Relaxed structures: K2Li2ThS4

Films of K2Li2ThS4 with (010) faces were cut to different thicknesses. Each has the bulk's composition, and bare surfaces. Indices refer to the conventional cell of the ordered crystal (C2/m). The in-plane lattice was held at the bulk's, and all atoms relaxed.

The (010) surface of K2Li2ThS4 (C2/m), 4.1 Å film, relaxed in HSE06:
18
Lattice="14.1892 -0.0249 0 -1.2081 7.4607 0 0 0 15.0592" pbc="T T F"
S 0.421 1.991 5.537
S 12.56 5.444 5.537
K 11.535 2.504 5.652
K 1.446 4.932 5.652
Li 2.591 1.862 6.397
Li 10.39 5.574 6.397
Th 0 0 7.122
S 3.929 3.708 7.105
S 9.052 3.728 7.105
Th 6.491 3.718 7.937
S 2.561 0.01 7.954
S 10.42 7.425 7.954
Li 3.899 1.856 8.662
Li 9.082 5.579 8.662
K 9.144 1.189 9.407
K 3.837 6.246 9.407
S 6.069 1.726 9.522
S 6.912 5.709 9.522

The (010) surface of K2Li2ThS4 (C2/m), 4.1 Å film, relaxed in PBEsol:
18
Lattice="14.0793 0 0 -1.1858 7.3276 0 0 0 15.0592" pbc="T T F"
S 0.421 1.958 5.561
S 12.473 5.37 5.561
K 11.464 2.464 5.669
K 1.43 4.863 5.669
Li 2.598 1.809 6.378
Li 10.295 5.518 6.378
S 3.879 3.677 7.111
S 9.014 3.651 7.111
Th 0 0 7.177
S 11.512 0.013 7.948
Th 6.447 3.664 7.882
S 1.382 7.315 7.948
Li 3.849 1.855 8.681
Li 9.045 5.473 8.681
K 9.063 1.2 9.39
K 3.831 6.128 9.39
S 6.026 1.706 9.498
S 6.868 5.622 9.498

The (010) surface of K2Li2ThS4 (C2/m), 4.1 Å film, relaxed in r2SCAN:
18
Lattice="14.198 0.0033 0 -1.194 7.4377 0 0 0 15.0592" pbc="T T F"
S 0.427 1.989 5.542
S 12.576 5.452 5.542
K 11.55 2.507 5.639
K 1.454 4.934 5.639
Li 2.612 1.854 6.379
Li 10.392 5.587 6.379
Th 0 0 7.143
S 3.92 3.72 7.114
S 9.084 3.721 7.114
S 2.582 0.001 7.945
S 11.616 0.003 7.945
Th 6.502 3.72 7.916
Li 3.89 1.866 8.68
Li 9.114 5.575 8.68
K 9.15 1.217 9.42
K 3.854 6.224 9.42
S 6.075 1.731 9.518
S 6.929 5.71 9.518

The (010) surface of K2Li2ThS4 (C2/m), 6.2 Å film, relaxed in HSE06:
27
Lattice="14.1892 -0.0249 0 -1.2081 7.4607 0 0 0 17.1184" pbc="T T F"
K 11.686 2.922 5.25
K 1.295 4.514 5.25
S 4.053 2.974 6.007
S 8.928 4.462 6.007
Li 2.373 1.369 6.64
S 0.129 1.952 6.556
Th 6.491 3.718 6.623
S 12.852 5.483 6.556
Li 10.608 6.066 6.64
Th 0 0 8.559
S 11.378 -0.013 8.559
Li 4.471 1.588 8.559
S 6.869 1.941 8.559
K 11.866 3.216 8.559
K 1.115 4.22 8.559
S 6.113 5.494 8.559
Li 8.51 5.848 8.559
S 1.603 7.449 8.559
Li 2.373 1.369 10.479
Th 6.491 3.718 10.495
Li 10.608 6.066 10.479
S 0.129 1.952 10.562
S 12.852 5.483 10.562
S 4.053 2.974 11.111
S 8.928 4.462 11.111
K 11.686 2.922 11.869
K 1.295 4.514 11.869

The (010) surface of K2Li2ThS4 (C2/m), 6.2 Å film, relaxed in PBEsol:
27
Lattice="14.0793 0 0 -1.1858 7.3276 0 0 0 17.1184" pbc="T T F"
K 11.618 2.845 5.313
K 1.276 4.482 5.313
S 3.961 2.991 6.162
S 8.932 4.337 6.162
Li 2.352 1.297 6.632
S 0.131 1.922 6.554
Th 6.447 3.664 6.638
S 12.763 5.406 6.554
Li 10.542 6.031 6.632
Th 0 0 8.559
S 11.28 0.038 8.559
Li 4.337 1.725 8.559
S 6.78 1.896 8.559
K 11.693 3.228 8.559
K 1.201 4.1 8.559
S 6.114 5.432 8.559
Li 8.556 5.603 8.559
S 1.613 7.289 8.559
Li 2.352 1.297 10.486
Th 6.447 3.664 10.481
Li 10.542 6.031 10.486
S 0.131 1.922 10.565
S 12.763 5.406 10.565
S 3.961 2.991 10.957
S 8.932 4.337 10.957
K 11.618 2.845 11.806
K 1.276 4.482 11.806

The (010) surface of K2Li2ThS4 (C2/m), 6.2 Å film, relaxed in r2SCAN:
27
Lattice="14.198 0.0033 0 -1.194 7.4377 0 0 0 17.1184" pbc="T T F"
K 11.7 2.903 5.282
K 1.304 4.538 5.282
S 4.031 2.993 6.073
S 8.973 4.448 6.073
S 0.138 1.948 6.548
S 12.866 5.493 6.548
Li 2.377 1.338 6.625
Th 6.502 3.72 6.618
Li 10.627 6.103 6.625
Th 0 0 8.559
S 11.37 0.038 8.559
Li 4.446 1.635 8.559
S 6.872 1.941 8.559
K 11.843 3.254 8.559
K 1.161 4.187 8.559
S 6.132 5.5 8.559
Li 8.558 5.806 8.559
S 1.634 7.403 8.559
Li 2.377 1.338 10.493
Th 6.502 3.72 10.5
Li 10.627 6.103 10.493
S 0.138 1.948 10.571
S 12.866 5.493 10.571
S 4.031 2.993 11.046
S 8.973 4.448 11.046
K 11.7 2.903 11.836
K 1.304 4.538 11.836

The (010) surface of K2Li2ThS4 (C2/m), 8.2 Å film, relaxed in HSE06:
36
Lattice="14.1892 -0.0249 0 -1.2081 7.4607 0 0 0 19.1776" pbc="T T F"
S 3.897 3.429 6.271
S 9.084 4.006 6.271
Li 2.2 1.747 6.508
Li 10.781 5.689 6.508
S -0.063 1.984 6.659
Th 6.491 3.718 6.728
S 13.044 5.452 6.659
K 9.235 0.785 6.794
K 3.746 6.651 6.794
Th 0 0 8.303
S 6.569 1.771 8.447
K 11.784 3.16 8.355
K 1.197 4.276 8.355
S 6.412 5.665 8.447
S 2.793 0.277 8.541
S 10.188 7.159 8.541
Li 4.127 2.256 8.557
Li 8.854 5.18 8.557
Li 2.363 1.462 10.621
S 3.698 3.441 10.637
S 9.284 3.995 10.637
Li 10.618 5.974 10.621
S -0.079 1.947 10.73
S 13.06 5.489 10.73
K 8.896 0.533 10.822
K 4.085 6.903 10.822
Th 6.491 3.718 10.875
K 11.445 2.908 12.383
K 1.536 4.528 12.383
Th 0 0 12.45
S 6.554 1.734 12.519
S 6.427 5.702 12.519
Li 4.291 1.971 12.669
Li 8.69 5.464 12.669
S 2.594 0.289 12.907
S 10.387 7.147 12.907

The (010) surface of K2Li2ThS4 (C2/m), 8.2 Å film, relaxed in PBEsol:
36
Lattice="14.0793 0 0 -1.1858 7.3276 0 0 0 19.1776" pbc="T T F"
S 3.85 3.371 6.305
S 9.044 3.957 6.305
Li 2.165 1.676 6.529
Li 10.729 5.652 6.529
S -0.087 1.961 6.714
Th 6.447 3.664 6.676
S 12.98 5.367 6.714
K 9.165 0.784 6.811
K 3.729 6.543 6.811
Th 0 0 8.379
S 6.529 1.742 8.42
K 11.686 3.134 8.401
K 1.208 4.194 8.401
S 6.365 5.585 8.42
Li 4.104 2.236 8.547
Li 8.79 5.091 8.547
S 2.779 0.258 8.558
S 10.115 7.07 8.558
Li 2.343 1.427 10.631
S 3.668 3.406 10.619
S 9.225 3.922 10.619
Li 10.55 5.9 10.631
K 8.84 0.53 10.777
S -0.082 1.922 10.758
Th 6.447 3.664 10.798
S 12.975 5.406 10.758
K 4.053 6.798 10.777
K 11.361 2.88 12.366
K 1.532 4.448 12.366
Th 0 0 12.501
S 6.534 1.703 12.464
S 6.36 5.625 12.464
Li 4.282 1.988 12.649
Li 8.612 5.34 12.649
S 2.597 0.293 12.873
S 10.297 7.035 12.873

The (010) surface of K2Li2ThS4 (C2/m), 8.2 Å film, relaxed in r2SCAN:
36
Lattice="14.198 0.0033 0 -1.194 7.4377 0 0 0 19.1776" pbc="T T F"
S 3.89 3.43 6.277
S 9.114 4.011 6.277
Li 2.194 1.734 6.493
Li 10.81 5.707 6.493
S -0.071 1.983 6.674
Th 6.502 3.72 6.685
S 13.075 5.458 6.674
K 9.243 0.799 6.785
K 3.761 6.642 6.785
Th 0 0 8.33
S 6.579 1.77 8.42
K 11.792 3.177 8.389
K 1.212 4.264 8.389
S 6.425 5.671 8.42
Li 4.133 2.257 8.547
Li 8.871 5.184 8.547
S 2.802 0.271 8.553
S 10.202 7.17 8.553
Li 2.369 1.463 10.631
S 3.7 3.449 10.625
S 9.304 3.992 10.625
Li 10.635 5.978 10.631
K 8.908 0.546 10.788
S -0.077 1.95 10.758
Th 6.502 3.72 10.847
S 13.081 5.491 10.758
K 4.096 6.895 10.788
K 11.457 2.925 12.393
K 1.547 4.516 12.393
Th 0 0 12.492
S 6.573 1.737 12.504
S 6.431 5.704 12.504
Li 4.308 1.986 12.685
Li 8.696 5.455 12.685
S 2.612 0.291 12.901
S 10.392 7.15 12.901
